Sc3FeGa3Ge2 (P-62m)

Sc3FeGa3Ge2 was built from Sc3CoGa3Ge2 (P-62m) by replacing Co by Ru, then replacing Ru by Fe.

VASP relaxed the cell in r2SCAN, with PBE PAW potentials (Sc_sv, Fe, Ga_d, Ge_d), a 500 eV cutoff, Gaussian smearing of 0.1 eV. That geometry also served for TASK (VASP). A copy was also relaxed with PBEsol (GPAW) and the machine-learned potential SevenNet-l3i5.

Computing times, on virtual CPUs of a shared Intel Xeon server
Method | k-points | One run
r2SCAN (VASP) | 5×5×8 | not given
r2SCAN (GPAW) | 5×5×8 | 17 min on 8 CPUs
PBEsol (GPAW) | 5×5×8 | 3.6 min on 2 CPUs
LAK (VASP) | 5×5×8 | not given
TASK (VASP) | 5×5×8 | not given
SevenNet-l3i5 | n/a | under 1 s on 1 CPU
PBEsol+DMFT (w2dynamics) | 8×6×6 | not given
One run is the wall time to compute the 9-atom cell from scratch, at fixed geometry with those k-points, plus any analysis of its bands, orbitals and charges, which differs between methods. DMFT's k-points and times are for primitive cells, which can have fewer atoms, and one run covers its bands and all the iterations of its loop.

The properties listed below are for a state with no moment on Fe. TASK is a meta-GGA for band gaps, whose exchange depends strongly on the kinetic energy density, with LDA correlation. The density of states is a broadened average over interpolated bands, and can be 20% or more from the value at the Fermi level itself. The k-mesh alone can make changes of about 3% in the density of states, so its trend here is hardly resolved.

The crystal is hexagonal, P-62m (No. 189), with a = 6.652 Å, c = 3.959 Å. Its sites are Sc 3f (0, 0.6010, 0); Fe 1a (0, 0, 0); Ga 3g (0, 0.2318, 1/2); Ge 2d (1/3, 2/3, 1/2).

At 0 K, SevenNet-l3i5 finds no imaginary vibration in a supercell of 72 atoms.

Method | Formation energy (eV/atom) | Volume per atom (Å³) | Bulk modulus (GPa) | Density of states at E_F (states/eV per atom)
r2SCAN | −0.633 | 16.86 | n/a | 0.24
PBEsol | −0.687 | 16.58 | n/a | 0.37
SevenNet-l3i5 | −0.630 | 17.11 | 98 | n/a
TASK | n/a | n/a | n/a | 0.17

It has no band gap in r2SCAN, and the states at the Fermi level are mainly Sc d and Fe d. Dynamical mean-field theory (PBEsol+DMFT in w2dynamics; U = 6.6 eV and J = 0.82 eV on Fe d) describes the paramagnet at 600 K. Such results depend on U and J. The paramagnet is a Fermi liquid. It has a mass enhancement of 1.2 and no large unscreened d moment.